Relaxed structures: IrSnSe4

In IrSnSe4, one Se atom in 24 (next to 1 Ir and 2 Sn) was replaced by S or Cl. All runs used one cell of 36 atoms, in which the atoms and the lattice relaxed.

S substituting for Se (next to 1 Ir and 2 Sn) in IrSnSe4 (C2/m), 1 in 24, relaxed in r2SCAN+D3(BJ):
36
Lattice="4.3451 5.5603 6.4385 4.3451 -5.5603 6.4385 7.1515 5.5603 -6.5315" pbc="T T T"
Sn 7.149 5.56 -6.524
Se 7.975 5.56 -3.959
Ir 6.451 3.701 -3.279
Se 7.464 3.693 -1.029
Sn 5.715 1.829 -0.023
Se 9.768 1.855 0.903
Se 4.027 3.704 0.939
Se 9.767 5.56 0.897
Se 9.768 9.266 0.903
S 4.171 0 0.964
Se 6.587 -1.862 2.523
Se 6.587 1.862 2.523
Se 12.32 3.708 2.461
Se 6.577 5.56 2.524
Se 12.32 7.412 2.461
Ir 5.057 0 3.157
Ir 10.797 1.859 3.16
Ir 5.045 3.709 3.2
Ir 10.8 5.56 3.151
Se 3.513 -1.849 3.842
Se 9.271 0 3.831
Se 3.513 1.849 3.842
Se 9.266 3.716 3.836
Se 9.266 7.405 3.836
Se 6.049 0 5.426
Se 11.809 1.867 5.41
Se 11.816 5.56 5.401
Se 6.059 -3.71 5.455
Se 6.059 3.71 5.455
Sn 4.331 -1.852 6.42
Sn 10.089 0 6.397
Sn 4.331 1.852 6.42
Sn 10.06 3.732 6.415
Se 8.372 1.856 7.378
Ir 9.39 1.851 9.639
Se 7.86 0 10.312

S substituting for Se (next to 1 Ir and 2 Sn) in IrSnSe4 (C2/m), 1 in 24, relaxed in rVV10:
36
Lattice="4.3533 5.6833 6.571 4.3533 -5.6833 6.571 7.2339 5.6833 -6.7124" pbc="T T T"
Se 8.071 5.683 -4.069
Ir 6.516 3.784 -3.38
Se 7.565 3.773 -1.095
Sn 5.792 5.683 -0.064
Sn 0.006 0 0.009
Sn 5.748 1.869 -0.045
Se 9.806 1.892 0.896
Se 9.802 5.683 0.89
Se 9.806 9.474 0.896
S 4.17 0 0.986
Se 4.018 3.79 0.957
Se 12.422 3.791 2.481
Se 12.422 7.576 2.481
Se 6.643 -1.903 2.564
Se 6.643 1.903 2.564
Se 6.633 5.683 2.57
Ir 5.082 0 3.208
Ir 10.869 1.899 3.191
Ir 10.873 5.683 3.181
Ir 5.073 3.791 3.255
Se 3.51 -1.89 3.905
Se 9.315 0 3.873
Se 3.51 1.89 3.905
Se 9.309 3.798 3.874
Se 9.309 7.569 3.874
Se 6.123 -3.791 5.544
Se 6.11 0 5.513
Se 11.918 1.911 5.476
Se 6.123 3.791 5.544
Se 11.919 5.683 5.468
Sn 10.101 3.815 6.526
Sn 4.339 -1.893 6.551
Sn 4.339 1.893 6.551
Se 8.371 1.893 7.528
Ir 9.426 1.892 9.826
Se 7.867 0 10.511

S substituting for Se (next to 1 Ir and 2 Sn) in IrSnSe4 (C2/m), 1 in 24, relaxed in r2SCAN+D3(BJ)-ATM:
36
Lattice="4.3665 5.5623 6.4482 4.3665 -5.5623 6.4482 7.1936 5.5623 -6.5459" pbc="T T T"
Se 8.012 5.562 -3.968
Ir 6.489 3.702 -3.287
Se 7.498 3.694 -1.034
Sn 11.555 0 -0.091
Sn 5.748 1.829 -0.025
Se 9.829 1.856 0.901
Se 4.058 3.705 0.939
Se 9.829 5.562 0.895
Se 9.829 9.268 0.901
S 4.203 0 0.965
Se 6.616 -1.862 2.527
Se 6.616 1.862 2.527
Se 12.38 3.71 2.462
Se 6.604 5.562 2.527
Se 12.38 7.415 2.462
Ir 5.084 0 3.161
Ir 10.855 1.861 3.161
Ir 5.072 3.71 3.204
Ir 10.859 5.562 3.152
Se 3.538 -1.849 3.846
Se 9.329 0 3.833
Se 3.538 1.849 3.846
Se 9.322 3.717 3.839
Se 9.322 7.407 3.839
Se 6.072 0 5.434
Se 11.864 1.868 5.414
Se 11.871 5.562 5.405
Se 6.081 -3.712 5.462
Se 6.081 3.712 5.462
Sn 4.353 -1.853 6.429
Sn 10.141 0 6.405
Sn 4.353 1.853 6.429
Sn 10.114 3.733 6.424
Se 8.424 1.858 7.387
Ir 9.438 1.852 9.652
Se 7.906 0 10.324

Cl substituting for Se (next to 1 Ir and 2 Sn) in IrSnSe4 (C2/m), 1 in 24, relaxed in r2SCAN+D3(BJ):
36
Lattice="4.3942 5.5946 6.4523 4.3942 -5.5946 6.4523 7.1521 5.5946 -6.4938" pbc="T T T"
Se 7.961 5.595 -3.943
Ir 6.445 3.73 -3.258
Se 7.532 3.769 -1.013
Sn 5.879 1.959 -0.028
Sn 11.526 3.717 -0.049
Sn 11.526 7.472 -0.049
Se 4.069 3.7 0.948
Cl 4.114 0 0.975
Se 9.8 1.87 0.958
Se 9.822 5.595 0.959
Se 9.8 9.319 0.958
Se 6.604 -1.867 2.542
Se 6.604 1.867 2.542
Se 12.359 3.736 2.517
Se 6.607 5.595 2.531
Se 12.359 7.454 2.517
Ir 5.098 0 3.242
Ir 10.839 1.865 3.194
Ir 5.087 3.732 3.213
Ir 10.834 5.595 3.207
Se 3.561 -1.859 3.871
Se 9.325 0 3.881
Se 3.561 1.859 3.871
Se 9.33 3.742 3.91
Se 9.33 7.447 3.91
Se 6.095 0 5.425
Se 11.926 1.826 5.44
Se 6.093 -3.742 5.467
Se 6.093 3.742 5.467
Se 11.849 5.595 5.473
Sn 10.147 0 6.436
Sn 10.274 3.636 6.425
Sn 15.911 5.595 6.404
Se 8.463 1.894 7.401
Ir 9.481 1.863 9.665
Se 7.945 0 10.326

Cl substituting for Se (next to 1 Ir and 2 Sn) in IrSnSe4 (C2/m), 1 in 24, relaxed in rVV10:
36
Lattice="4.3888 5.7165 6.5847 4.3888 -5.7165 6.5847 7.2286 5.7165 -6.6852" pbc="T T T"
Se 8.052 5.716 -4.053
Ir 6.502 3.813 -3.367
Se 7.613 3.85 -1.079
Sn 5.914 2.002 -0.062
Sn 11.599 3.798 -0.105
Sn 11.599 7.635 -0.105
Se 9.829 1.904 0.94
Se 9.84 5.716 0.942
Se 9.829 9.529 0.94
Cl 4.086 0 0.997
Se 4.047 3.779 0.962
Se 12.44 3.816 2.533
Se 12.44 7.617 2.533
Se 6.646 -1.907 2.579
Se 6.646 1.907 2.579
Se 6.645 5.716 2.57
Ir 10.891 1.903 3.218
Ir 10.884 5.716 3.23
Ir 5.111 0 3.301
Ir 5.1 3.808 3.261
Se 3.546 -1.896 3.933
Se 9.343 0 3.912
Se 3.546 1.896 3.933
Se 9.349 3.823 3.935
Se 9.349 7.61 3.935
Se 6.148 -3.818 5.549
Se 6.145 0 5.513
Se 12.001 1.867 5.506
Se 6.148 3.818 5.549
Se 11.929 5.716 5.532
Sn 10.162 0 6.541
Sn 10.303 3.714 6.522
Se 8.435 1.938 7.547
Ir 9.489 1.909 9.845
Se 7.93 0 10.525
Sn 8.775 0 13.162

Cl substituting for Se (next to 1 Ir and 2 Sn) in IrSnSe4 (C2/m), 1 in 24, relaxed in r2SCAN+D3(BJ)-ATM:
36
Lattice="4.4186 5.5991 6.4642 4.4186 -5.5991 6.4642 7.1888 5.5991 -6.5038" pbc="T T T"
Se 7.994 5.599 -3.949
Ir 6.477 3.733 -3.264
Se 7.564 3.772 -1.015
Sn 5.912 1.962 -0.027
Sn 11.584 3.72 -0.047
Sn 11.584 7.478 -0.047
Cl 4.145 0 0.981
Se 9.858 1.871 0.963
Se 4.101 3.703 0.951
Se 9.879 5.599 0.964
Se 9.858 9.327 0.963
Se 6.634 -1.869 2.548
Se 6.634 1.869 2.548
Se 12.415 3.739 2.522
Se 6.635 5.599 2.537
Se 12.415 7.46 2.522
Ir 10.895 1.866 3.201
Ir 5.116 3.733 3.22
Ir 10.889 5.599 3.214
Ir 5.128 0 3.25
Se 3.588 -1.86 3.877
Se 9.382 0 3.891
Se 3.588 1.86 3.877
Se 9.387 3.745 3.919
Se 9.387 7.454 3.919
Se 6.121 0 5.436
Se 11.983 1.827 5.45
Se 6.118 -3.744 5.476
Se 6.118 3.744 5.476
Se 11.904 5.599 5.483
Sn 10.203 0 6.449
Sn 10.331 3.638 6.438
Sn 15.995 5.599 6.417
Se 8.52 1.896 7.415
Ir 9.534 1.866 9.684
Se 7.998 0 10.344
